Relaxed structures: Cu3TaS4

One point defect at a time was put into Cu3TaS4: Ta vacancy; H interstitial; F interstitial. The perfect cell has 32 atoms. Its lattice was held, and the atoms relaxed.

A neutral Ta vacancy in Cu3TaS4 (P-43m), 32-atom cell, spin-polarized, relaxed in r2SCAN (VASP):
{"group": "I-43m", "cell": {"a": 10.997}, "sites": [["Cu", "12d", 0, 0.25, 0.5], ["Cu", "12e", 0, 0, 0.2315], ["S", "8c", 0.1152, 0.1152, 0.1152], ["S", "24g", 0.1201, 0.1201, 0.6223], ["Ta", "6b", 0, 0, 0.5]]}

A neutral Ta vacancy in Cu3TaS4 (P-43m), 32-atom cell, spin-polarized, relaxed in PBEsol (GPAW):
{"group": "I-43m", "cell": {"a": 10.893}, "sites": [["Cu", "12d", 0, 0.25, 0.5], ["Cu", "12e", 0, 0, 0.2352], ["S", "8c", 0.115, 0.115, 0.115], ["S", "24g", 0.1212, 0.1212, 0.6238], ["Ta", "6b", 0, 0, 0.5]]}

A neutral H interstitial in Cu3TaS4 (P-43m), 32-atom cell, spin-polarized, relaxed in r2SCAN (VASP):
33
Lattice="5.4984 0 -7.776 5.4984 0 7.776 -5.4984 -7.776 0" pbc="T T T"
Ta -0.011 -7.697 -7.681
Cu 0.34 -5.522 -6.003
S 3.898 -0.375 -5.887
H -1.519 -7.137 -4.989
S 1.348 -5.758 -3.936
Ta 0.002 -3.876 -3.879
Cu 2.754 -3.869 -3.901
S 1.32 -1.989 -3.855
Cu -0.023 -5.87 -1.999
S -1.348 -3.917 -2.011
S 4.178 -3.932 -2.031
Cu 5.5 -1.997 -1.974
Cu -0.033 -1.94 -1.893
S 4.164 -0.052 -1.944
S 4.176 -7.755 -1.832
S -4.044 -5.871 -0.152
S 1.298 -5.916 -0.051
Cu 2.745 -0.012 -0.077
Cu 8.199 -0.012 -0.073
S 6.812 -1.915 -0.038
S 1.311 -1.84 0.03
Ta 5.477 -0.035 -0.046
S 4.154 -0.027 1.84
Cu -0.016 -5.872 1.901
Cu 0.043 -2.021 1.936
Cu 5.521 -1.938 1.943
S -1.328 -3.935 1.983
S 4.21 -3.894 1.975
S 1.338 -5.829 3.834
Cu 2.761 -3.951 3.858
Ta 0.008 -3.943 3.863
S 1.352 -2.065 3.875
Cu 0.046 -5.879 5.791

A neutral H interstitial in Cu3TaS4 (P-43m), 32-atom cell, spin-polarized, relaxed in PBEsol (GPAW):
33
Lattice="5.4463 0 -7.7022 5.4463 0 7.7022 -5.4463 -7.7022 0" pbc="T T T"
Ta -0.015 -7.642 -7.621
Cu 0.329 -5.482 -5.948
S 3.891 -0.302 -5.805
H -1.49 -6.978 -4.872
S 1.35 -5.728 -3.901
Cu 2.726 -3.833 -3.865
Ta 0 -3.846 -3.845
S 1.318 -1.955 -3.819
Cu -0.026 -5.826 -1.99
S -1.353 -3.89 -1.977
S 4.126 -3.899 -1.994
Cu 5.459 -1.984 -1.951
Cu -0.037 -1.932 -1.88
S 4.113 -0.063 -1.945
S 4.121 -7.695 -1.842
S -3.998 -5.807 -0.153
S 1.296 -5.841 -0.057
Cu 2.718 -0.023 -0.075
Cu 8.13 -0.015 -0.054
S 1.308 -1.854 0.02
S 6.771 -1.915 -0.026
Ta 5.428 -0.038 -0.046
S 4.099 -0.029 1.838
Cu -0.023 -5.81 1.874
S -1.336 -3.885 1.943
S 4.155 -3.86 1.933
Cu 0.027 -1.988 1.919
Cu 5.469 -1.921 1.926
S 1.331 -5.798 3.789
Ta 0.006 -3.906 3.822
Cu 2.734 -3.926 3.813
S 1.356 -2.032 3.837
Cu 0.037 -5.829 5.731

A neutral F interstitial in Cu3TaS4 (P-43m), 32-atom cell, relaxed in r2SCAN (VASP):
{"group": "R3m", "cell": {"a": 15.552, "c": 9.524}, "sites": [["Cu", "9b", 0.0818, 0.1635, 0.1665], ["Cu", "9b", 0.1689, 0.0845, 0.8286], ["Cu", "18c", 0.081, 0.4134, 0.165], ["F", "3a", 0, 0, 0.7564], ["S", "3a", 0, 0, 0.2382], ["S", "9b", 0.0003, 0.5001, 0.2401], ["S", "9b", 0.0838, 0.1676, 0.9276], ["S", "9b", 0.1774, 0.0887, 0.5789], ["S", "18c", 0.0034, 0.2505, 0.2524], ["Ta", "3a", 0, 0, 0.9878], ["Ta", "9b", 0.003, 0.5015, 0.9977]]}

A neutral F interstitial in Cu3TaS4 (P-43m), 32-atom cell, relaxed in PBEsol (GPAW):
{"group": "R3m", "cell": {"a": 15.404, "c": 9.433}, "sites": [["Cu", "9b", 0.0816, 0.1631, 0.164], ["Cu", "9b", 0.1722, 0.0861, 0.8331], ["Cu", "18c", 0.0814, 0.4132, 0.1653], ["F", "3a", 0, 0, 0.7531], ["S", "3a", 0, 0, 0.2384], ["S", "9b", 0.0029, 0.5014, 0.2435], ["S", "9b", 0.0847, 0.1695, 0.9237], ["S", "9b", 0.1764, 0.0882, 0.5811], ["S", "18c", 0.0012, 0.2489, 0.2512], ["Ta", "3a", 0, 0, 0.9835], ["Ta", "9b", 0.0043, 0.5022, 0.9982]]}
